Relaxed structures: Sn4S5TeSe2

In Sn4S5TeSe2, every Sn atom was replaced by Ge, Zr or Hf. Each began in the structure of Sn4S5TeSe2, and the atoms and the lattice relaxed within its symmetry.

Ge4S5TeSe2 (Cm), held on the lattice of Sn4S5TeSe2, relaxed in PBEsol (GPAW):
{"group": "Cm", "cell": {"a": 12.737, "b": 7.672, "c": 7.396, "beta": 123.9}, "sites": [["Ge", "2a", 0.1217, 0.5, 0.3761], ["Ge", "2a", 0.1287, 0.5, 0.8896], ["Ge", "4b", 0.3754, 0.2527, 0.3704], ["S", "2a", 0.3886, 0, 0.1568], ["S", "4b", 0.1117, 0.2772, 0.6008], ["S", "4b", 0.1385, 0.2785, 0.1373], ["Se", "2a", 0.3717, 0.5, 0.6082], ["Se", "2a", 0.3719, 0.5, 0.1168], ["Te", "2a", 0.366, 0, 0.6358]]}
